Relaxed structures: Cd2SSe

Shear strain was applied to Cd2SSe between [100] and [010]. The strain is the decrease of the right angle between them, in hundredths of a radian. Indices refer to the conventional cell of the ordered crystal (Cm). On the hexagonal axes of the simpler crystal in which S and Se aren't told apart, [010] is of the type <11-20> and [100] is of the type <10-12>. Only the atoms relaxed in the strained cells.

Cd2SSe (Cm), relaxed in LDA (CP2K):
{"group": "Cm", "cell": {"a": 15.478, "b": 4.187, "c": 9.972, "beta": 105.5}, "sites": [["Cd", "2a", 0.056, 0.5, 0.1022], ["Cd", "2a", 0.1063, 0.5, 0.7271], ["Cd", "2a", 0.2225, 0, 0.4444], ["Cd", "2a", 0.2771, 0, 0.0455], ["Cd", "2a", 0.3911, 0.5, 0.7827], ["Cd", "2a", 0.447, 0.5, 0.3986], ["S", "2a", 0.0136, 0, 0.6584], ["S", "2a", 0.1819, 0.5, 0.9842], ["S", "2a", 0.4037, 0, 0.9284], ["Se", "2a", 0.0684, 0, 0.2603], ["Se", "2a", 0.2347, 0.5, 0.6025], ["Se", "2a", 0.3476, 0, 0.3156]]}

Cd2SSe (Cm), +1.5% shear strain between [100] and [010], relaxed in r2SCAN (VASP):
12
Lattice="-0.0319 -4.2551 0 7.8597 2.1864 0.0025 -2.6695 -0.0201 9.7617" pbc="T T T"
Cd 4.218 0.025 0.442
Cd 0.586 -2.129 0.994
Se 0.386 -0.001 2.538
Se 4.617 0.052 3.079
Cd 5.933 -2.083 3.899
Cd 2.306 0.011 4.341
Se 2.062 -2.115 5.885
S -1.545 0 6.428
Cd -0.298 -2.136 7.1
Cd 4.028 -2.102 7.652
S 3.856 0.026 9.065
S 0.211 -2.115 9.602

Cd2SSe (Cm), +1.5% shear strain between [100] and [010], relaxed in PBE (VASP):
12
Lattice="-0.0322 -4.2927 0 7.9362 2.2058 -0.0003 -2.6989 -0.0202 9.8547" pbc="T T T"
Cd 4.258 0.026 0.444
Cd 0.589 -2.147 1.002
Se 0.388 0 2.563
Se 4.66 0.05 3.107
Cd 5.989 -2.104 3.935
Cd 2.327 0.013 4.381
Se 2.082 -2.133 5.94
S -1.561 -0.001 6.49
Cd -0.3 -2.155 7.168
Cd 4.069 -2.12 7.721
S 3.888 0.027 9.148
S 0.206 -2.135 9.692

Cd2SSe (Cm), +1.5% shear strain between [100] and [010], relaxed in LDA (CP2K):
12
Lattice="-0.0314 -4.1866 0 7.7547 2.1512 -0.0112 -2.6508 -0.0197 9.6128" pbc="T T T"
Cd 4.168 0.025 0.431
Cd 0.58 -2.095 0.981
Se 0.369 0 2.501
Se 4.543 0.05 3.026
Cd 5.846 -2.05 3.822
Cd 2.266 0.011 4.267
Se 2.02 -2.081 5.787
S -1.536 0 6.329
Cd -0.298 -2.101 6.987
Cd 3.963 -2.068 7.516
S 3.787 0.026 8.916
S 0.191 -2.081 9.457

Cd2SSe (Cm), +3% shear strain between [100] and [010], relaxed in r2SCAN (VASP):
12
Lattice="-0.0638 -4.2551 0 7.8757 2.2453 0.0026 -2.6695 -0.0401 9.7617" pbc="T T T"
Cd 4.217 0.05 0.442
Cd 0.571 -2.131 0.995
Se 0.387 -0.001 2.539
Se 4.617 0.103 3.078
Cd 5.917 -2.041 3.898
Cd 2.307 0.023 4.342
Se 2.047 -2.101 5.886
S -1.546 0 6.427
Cd -0.314 -2.144 7.099
Cd 4.013 -2.075 7.653
S 3.856 0.054 9.066
S 0.195 -2.103 9.601

Cd2SSe (Cm), +3% shear strain between [100] and [010], relaxed in PBE (VASP):
12
Lattice="-0.0644 -4.2927 0 7.9523 2.2652 -0.0003 -2.6989 -0.0405 9.8547" pbc="T T T"
Cd 4.258 0.052 0.443
Cd 0.573 -2.147 1.003
Se 0.389 0 2.564
Se 4.66 0.1 3.107
Cd 5.972 -2.061 3.934
Cd 2.327 0.025 4.381
Se 2.066 -2.119 5.941
S -1.561 -0.003 6.489
Cd -0.316 -2.163 7.167
Cd 4.053 -2.093 7.722
S 3.889 0.054 9.149
S 0.19 -2.123 9.691

Cd2SSe (Cm), +3% shear strain between [100] and [010], relaxed in LDA (CP2K):
12
Lattice="-0.0629 -4.1866 0.0001 7.7704 2.2092 -0.0112 -2.6508 -0.0395 9.6128" pbc="T T T"
Cd 4.168 0.049 0.43
Cd 0.565 -2.096 0.982
Se 0.37 -0.001 2.502
Se 4.543 0.101 3.025
Cd 5.83 -2.007 3.821
Cd 2.267 0.022 4.268
Se 2.005 -2.068 5.788
S -1.536 0 6.328
Cd -0.314 -2.109 6.987
Cd 3.948 -2.042 7.517
S 3.788 0.052 8.916
S 0.175 -2.069 9.456

Cd2SSe (Cm), +4.5% shear strain between [100] and [010], relaxed in r2SCAN (VASP):
12
Lattice="-0.0956 -4.2551 0 7.8916 2.3042 0.0026 -2.6695 -0.0602 9.7617" pbc="T T T"
Cd 4.217 0.075 0.441
Cd 0.556 -2.133 0.996
Se 0.388 -0.002 2.54
Se 4.615 0.153 3.077
Cd 5.9 -1.998 3.896
Cd 2.307 0.034 4.343
Se 2.031 -2.088 5.887
S -1.547 0 6.426
Cd -0.331 -2.152 7.098
Cd 3.998 -2.049 7.654
S 3.857 0.081 9.067
S 0.178 -2.091 9.599

Cd2SSe (Cm), +4.5% shear strain between [100] and [010], relaxed in PBE (VASP):
12
Lattice="-0.0966 -4.2927 0 7.9684 2.3246 -0.0003 -2.6989 -0.0607 9.8547" pbc="T T T"
Cd 4.258 0.079 0.443
Cd 0.557 -2.149 1.004
Se 0.39 -0.001 2.564
Se 4.658 0.151 3.106
Cd 5.956 -2.016 3.933
Cd 2.328 0.036 4.382
Se 2.051 -2.106 5.942
S -1.562 -0.003 6.488
Cd -0.333 -2.17 7.167
Cd 4.038 -2.067 7.722
S 3.889 0.08 9.149
S 0.173 -2.111 9.69

Cd2SSe (Cm), +4.5% shear strain between [100] and [010], relaxed in LDA (CP2K):
12
Lattice="-0.0944 -4.1866 0.0001 7.7861 2.2671 -0.0112 -2.6508 -0.0592 9.6128" pbc="T T T"
Cd 4.167 0.074 0.429
Cd 0.55 -2.098 0.983
Se 0.371 -0.002 2.503
Se 4.541 0.152 3.023
Cd 5.814 -1.964 3.819
Cd 2.268 0.033 4.269
Se 1.99 -2.056 5.79
S -1.537 0 6.326
Cd -0.33 -2.117 6.985
Cd 3.934 -2.017 7.518
S 3.789 0.078 8.918
S 0.158 -2.057 9.454
